Relaxed structures: ScInGa2O6

One point defect at a time was put into ScInGa2O6: O vacancy (next to 1 Ga and 3 Sc); O vacancy (next to 1 Ga and 3 In); Ga vacancy. The perfect cell has 30 atoms. Its lattice was held, and the atoms relaxed.

A neutral O vacancy (next to 1 Ga and 3 Sc) in ScInGa2O6 (P-3m1), 30-atom cell, relaxed in PBEsol (VASP):
{"group": "P31m", "cell": {"a": 5.736, "c": 11.883}, "sites": [["Ga", "1a", 0, 0, 0.3069], ["Ga", "2b", "1/3", "2/3", 0.2532], ["Ga", "3c", 0, 0.3311, 0.7445], ["In", "3c", 0, 0.6714, 0.002], ["O", "1a", 0, 0, 0.0831], ["O", "2b", "1/3", "2/3", 0.0878], ["O", "2b", "1/3", "2/3", 0.4219], ["O", "3c", 0, 0.3194, 0.576], ["O", "3c", 0, 0.3385, 0.9053], ["O", "3c", 0, 0.6635, 0.7298], ["O", "3c", 0, 0.6663, 0.2596], ["Sc", "3c", 0, 0.6461, 0.5047]]}

A neutral O vacancy (next to 1 Ga and 3 In) in ScInGa2O6 (P-3m1), 30-atom cell, relaxed in PBEsol (VASP):
{"group": "P31m", "cell": {"a": 5.736, "c": 11.883}, "sites": [["Ga", "1a", 0, 0, 0.2709], ["Ga", "2b", "1/3", "2/3", 0.2535], ["Ga", "3c", 0, 0.3366, 0.7475], ["In", "3c", 0, 0.6839, 0.0047], ["O", "1a", 0, 0, 0.4265], ["O", "2b", "1/3", "2/3", 0.0903], ["O", "2b", "1/3", "2/3", 0.4154], ["O", "3c", 0, 0.3366, 0.581], ["O", "3c", 0, 0.3495, 0.9087], ["O", "3c", 0, 0.6711, 0.7349], ["O", "3c", 0, 0.6792, 0.2468], ["Sc", "3c", 0, 0.6651, 0.5078]]}

A neutral Ga vacancy in ScInGa2O6 (P-3m1), 30-atom cell, spin-polarized, relaxed in PBEsol (VASP):
{"group": "P31m", "cell": {"a": 5.736, "c": 11.883}, "sites": [["Ga", "2b", "1/3", "2/3", 0.2514], ["Ga", "3c", 0, 0.3337, 0.7432], ["In", "3c", 0, 0.6689, 0.9994], ["O", "1a", 0, 0, 0.0824], ["O", "1a", 0, 0, 0.4289], ["O", "2b", "1/3", "2/3", 0.0876], ["O", "2b", "1/3", "2/3", 0.423], ["O", "3c", 0, 0.3327, 0.5801], ["O", "3c", 0, 0.3374, 0.9079], ["O", "3c", 0, 0.6443, 0.2707], ["O", "3c", 0, 0.6669, 0.7412], ["Sc", "3c", 0, 0.666, 0.494]]}
